Relaxed structures: Ru5NiAl6

In Ru5NiAl6, one Ru atom in 20 (site 3 of 3) was replaced by Mn or Fe. All runs used one cell of 48 atoms, in which the atoms and the lattice relaxed.

Ru5NiAl6 (P4/mmm), relaxed in r2SCAN+rVV10:
{"group": "P4/mmm", "cell": {"a": 2.973, "c": 17.6}, "sites": [["Al", "2g", 0, 0, 0.085], ["Al", "2g", 0, 0, 0.254], ["Al", "2g", 0, 0, 0.4194], ["Ni", "1d", 0.5, 0.5, 0.5], ["Ru", "1c", 0.5, 0.5, 0], ["Ru", "2h", 0.5, 0.5, 0.1693], ["Ru", "2h", 0.5, 0.5, 0.3396]]}

Mn substituting for Ru (site 3 of 3) in Ru5NiAl6 (P4/mmm), 1 in 20, spin-polarized, relaxed in r2SCAN:
{"group": "I4mm", "cell": {"a": 5.962, "c": 35.285}, "sites": [["Al", "8c", 0.2397, 0.2397, 0.8757], ["Al", "8c", 0.2443, 0.2443, 0.9607], ["Al", "8c", 0.2455, 0.2455, 0.2925], ["Al", "8c", 0.2485, 0.2485, 0.7076], ["Al", "8c", 0.2488, 0.2488, 0.5407], ["Al", "8c", 0.2489, 0.2489, 0.123], ["Mn", "2a", 0, 0, 0.4178], ["Ni", "2a", 0, 0, 0.0011], ["Ni", "2a", 0, 0, 0.4981], ["Ni", "4b", 0, 0.5, 0.0001], ["Ru", "2a", 0, 0, 0.0802], ["Ru", "2a", 0, 0, 0.1657], ["Ru", "2a", 0, 0, 0.2495], ["Ru", "2a", 0, 0, 0.3383], ["Ru", "2a", 0, 0, 0.5804], ["Ru", "2a", 0, 0, 0.665], ["Ru", "2a", 0, 0, 0.7505], ["Ru", "2a", 0, 0, 0.8324], ["Ru", "2a", 0, 0, 0.9201], ["Ru", "4b", 0, 0.5, 0.0802], ["Ru", "4b", 0, 0.5, 0.1653], ["Ru", "4b", 0, 0.5, 0.2499], ["Ru", "4b", 0, 0.5, 0.3346], ["Ru", "4b", 0, 0.5, 0.42]]}

Mn substituting for Ru (site 3 of 3) in Ru5NiAl6 (P4/mmm), 1 in 20, spin-polarized, relaxed in PBEsol:
{"group": "I4mm", "cell": {"a": 5.946, "c": 35.211}, "sites": [["Al", "8c", 0.2413, 0.2413, 0.8762], ["Al", "8c", 0.2456, 0.2456, 0.2926], ["Al", "8c", 0.2469, 0.2469, 0.9603], ["Al", "8c", 0.2485, 0.2485, 0.7077], ["Al", "8c", 0.2492, 0.2492, 0.5403], ["Al", "8c", 0.2492, 0.2492, 0.123], ["Mn", "2a", 0, 0, 0.4176], ["Ni", "2a", 0, 0, 0.0007], ["Ni", "2a", 0, 0, 0.4982], ["Ni", "4b", 0, 0.5, 0], ["Ru", "2a", 0, 0, 0.0802], ["Ru", "2a", 0, 0, 0.1658], ["Ru", "2a", 0, 0, 0.2495], ["Ru", "2a", 0, 0, 0.3383], ["Ru", "2a", 0, 0, 0.5803], ["Ru", "2a", 0, 0, 0.6651], ["Ru", "2a", 0, 0, 0.7507], ["Ru", "2a", 0, 0, 0.8326], ["Ru", "2a", 0, 0, 0.9203], ["Ru", "4b", 0, 0.5, 0.0803], ["Ru", "4b", 0, 0.5, 0.1654], ["Ru", "4b", 0, 0.5, 0.25], ["Ru", "4b", 0, 0.5, 0.3347], ["Ru", "4b", 0, 0.5, 0.4198]]}

Mn substituting for Ru (site 3 of 3) in Ru5NiAl6 (P4/mmm), 1 in 20, spin-polarized, relaxed in r2SCAN+rVV10:
{"group": "I4mm", "cell": {"a": 5.949, "c": 35.215}, "sites": [["Al", "8c", 0.24, 0.24, 0.8758], ["Al", "8c", 0.2445, 0.2445, 0.9607], ["Al", "8c", 0.2456, 0.2456, 0.2925], ["Al", "8c", 0.2486, 0.2486, 0.7076], ["Al", "8c", 0.2488, 0.2488, 0.5406], ["Al", "8c", 0.249, 0.249, 0.123], ["Mn", "2a", 0, 0, 0.4178], ["Ni", "2a", 0, 0, 0.001], ["Ni", "2a", 0, 0, 0.4981], ["Ni", "4b", 0, 0.5, 0.0001], ["Ru", "2a", 0, 0, 0.0802], ["Ru", "2a", 0, 0, 0.1657], ["Ru", "2a", 0, 0, 0.2495], ["Ru", "2a", 0, 0, 0.3382], ["Ru", "2a", 0, 0, 0.5804], ["Ru", "2a", 0, 0, 0.6651], ["Ru", "2a", 0, 0, 0.7505], ["Ru", "2a", 0, 0, 0.8324], ["Ru", "2a", 0, 0, 0.9201], ["Ru", "4b", 0, 0.5, 0.0802], ["Ru", "4b", 0, 0.5, 0.1653], ["Ru", "4b", 0, 0.5, 0.2499], ["Ru", "4b", 0, 0.5, 0.3346], ["Ru", "4b", 0, 0.5, 0.4199]]}

Fe substituting for Ru (site 3 of 3) in Ru5NiAl6 (P4/mmm), 1 in 20, spin-polarized, relaxed in r2SCAN:
{"group": "I4mm", "cell": {"a": 5.963, "c": 35.218}, "sites": [["Al", "8c", 0.2388, 0.2388, 0.876], ["Al", "8c", 0.2456, 0.2456, 0.2927], ["Al", "8c", 0.2464, 0.2464, 0.9603], ["Al", "8c", 0.249, 0.249, 0.7077], ["Al", "8c", 0.2492, 0.2492, 0.123], ["Al", "8c", 0.2493, 0.2493, 0.5405], ["Fe", "2a", 0, 0, 0.4163], ["Ni", "2a", 0, 0, 0.0007], ["Ni", "2a", 0, 0, 0.498], ["Ni", "4b", 0, 0.5, 0.4999], ["Ru", "2a", 0, 0, 0.0801], ["Ru", "2a", 0, 0, 0.1657], ["Ru", "2a", 0, 0, 0.25], ["Ru", "2a", 0, 0, 0.3394], ["Ru", "2a", 0, 0, 0.5802], ["Ru", "2a", 0, 0, 0.6651], ["Ru", "2a", 0, 0, 0.7506], ["Ru", "2a", 0, 0, 0.8325], ["Ru", "2a", 0, 0, 0.9204], ["Ru", "4b", 0, 0.5, 0.0801], ["Ru", "4b", 0, 0.5, 0.1653], ["Ru", "4b", 0, 0.5, 0.2501], ["Ru", "4b", 0, 0.5, 0.3349], ["Ru", "4b", 0, 0.5, 0.42]]}

Fe substituting for Ru (site 3 of 3) in Ru5NiAl6 (P4/mmm), 1 in 20, spin-polarized, relaxed in PBEsol:
{"group": "I4mm", "cell": {"a": 5.934, "c": 35.188}, "sites": [["Al", "8c", 0.2483, 0.2483, 0.4595], ["Al", "8c", 0.2488, 0.2488, 0.2928], ["Al", "8c", 0.2491, 0.2491, 0.8773], ["Al", "8c", 0.2497, 0.2497, 0.0399], ["Al", "8c", 0.2497, 0.2497, 0.7077], ["Al", "8c", 0.2499, 0.2499, 0.6229], ["Fe", "2a", 0, 0, 0.419], ["Ni", "2a", 0, 0, 0.499], ["Ni", "2a", 0, 0, 0.9997], ["Ni", "4b", 0, 0.5, 0.4997], ["Ru", "2a", 0, 0, 0.0802], ["Ru", "2a", 0, 0, 0.1654], ["Ru", "2a", 0, 0, 0.2502], ["Ru", "2a", 0, 0, 0.3363], ["Ru", "2a", 0, 0, 0.5799], ["Ru", "2a", 0, 0, 0.6653], ["Ru", "2a", 0, 0, 0.7504], ["Ru", "2a", 0, 0, 0.8345], ["Ru", "2a", 0, 0, 0.92], ["Ru", "4b", 0, 0.5, 0.08], ["Ru", "4b", 0, 0.5, 0.1654], ["Ru", "4b", 0, 0.5, 0.2502], ["Ru", "4b", 0, 0.5, 0.335], ["Ru", "4b", 0, 0.5, 0.4198]]}

Fe substituting for Ru (site 3 of 3) in Ru5NiAl6 (P4/mmm), 1 in 20, spin-polarized, relaxed in r2SCAN+rVV10:
{"group": "I4mm", "cell": {"a": 5.95, "c": 35.143}, "sites": [["Al", "8c", 0.2393, 0.2393, 0.8761], ["Al", "8c", 0.2458, 0.2458, 0.2927], ["Al", "8c", 0.2467, 0.2467, 0.9602], ["Al", "8c", 0.2491, 0.2491, 0.7077], ["Al", "8c", 0.2493, 0.2493, 0.123], ["Al", "8c", 0.2494, 0.2494, 0.5404], ["Fe", "2a", 0, 0, 0.4163], ["Ni", "2a", 0, 0, 0.0006], ["Ni", "2a", 0, 0, 0.4981], ["Ni", "4b", 0, 0.5, 0.4999], ["Ru", "2a", 0, 0, 0.0802], ["Ru", "2a", 0, 0, 0.1657], ["Ru", "2a", 0, 0, 0.25], ["Ru", "2a", 0, 0, 0.3393], ["Ru", "2a", 0, 0, 0.5801], ["Ru", "2a", 0, 0, 0.6651], ["Ru", "2a", 0, 0, 0.7505], ["Ru", "2a", 0, 0, 0.8326], ["Ru", "2a", 0, 0, 0.9204], ["Ru", "4b", 0, 0.5, 0.0801], ["Ru", "4b", 0, 0.5, 0.1653], ["Ru", "4b", 0, 0.5, 0.2501], ["Ru", "4b", 0, 0.5, 0.3349], ["Ru", "4b", 0, 0.5, 0.42]]}
